Hexagonal AlZr6Sn from first principles

AlZr6Sn was built from MgZr6Sn (P-6m2) by replacing Mg by Al.

Our DFT code relaxed the cell in PBEsol, with our DFT code's soft PAW datasets, plane waves to 420 eV, Gaussian smearing of 0.1 eV. A copy was also relaxed with the machine-learned potential PET-OMAD-S.

Computing times, on virtual CPUs of a shared AMD EPYC server
Method | k-points | One run
PBEsol (our DFT code) | 7×7×8 | 39 s on 1 CPU
r2SCAN (our DFT code) | 7×7×8 | 51 s on 1 CPU
MS-B86bl (VASP) | 7×7×8 | not given
HSE06 (our DFT code) | 6×6×7 | 58 s on 6 CPUs
PET-OMAD-S | n/a | under 1 s on 1 CPU
One run is the wall time to compute the 8-atom cell from scratch, at fixed geometry with those k-points, plus any analysis of its bands, orbitals and charges, which differs between methods.

PBEsol: This metal's shear constants change too much with the k-mesh or smearing to give. The resistivity is only the part that phonons cause in a perfect, ordered crystal, by the Boltzmann equation with harmonic phonons and no thermal expansion. In tests, half of 74 compounds measured 1.1 to 2 times r2SCAN's value, or 1.2 to 2.1 times PBEsol's, in part from their defects. A quarter measured more, carbides often several times as much, and a few about a third less than was computed. The mean over directions is the inverse of the mean conductivity, and is near a polycrystal's value.

The crystal is hexagonal (P-6m2). Its primitive cell in JSON:
{"lattice_angstrom": [[6.1698, 0.0, 0.0], [-3.0849, 5.3432, 0.0], [0.0, 0.0, 5.092]], "species": ["Al", "Zr", "Zr", "Zr", "Zr", "Zr", "Zr", "Sn"], "fractional": [[0.0, 0.0, 0.0], [0.4978, 0.5022, 0.0], [0.0043, 0.5022, 0.0], [0.4978, 0.9957, 0.0], [0.8365, 0.1635, 0.5], [0.3269, 0.1635, 0.5], [0.8365, 0.6731, 0.5], [0.3333, 0.6667, 0.5]]}

At 0 K, PBEsol finds no imaginary vibration in a supercell of 64 atoms.

Method | Formation energy (eV/atom) | Volume per atom (Å³) | Resistivity from phonons at 300 K (mean over directions), in μΩ cm | Bulk modulus (GPa)
PBEsol | −0.359 | 20.98 | 73.1 | 109
PET-OMAD-S | −0.356 | 21.00 | n/a | 101

It has no band gap in PBEsol, and the states at the Fermi level are mainly Zr d. It has none in HSE06 either.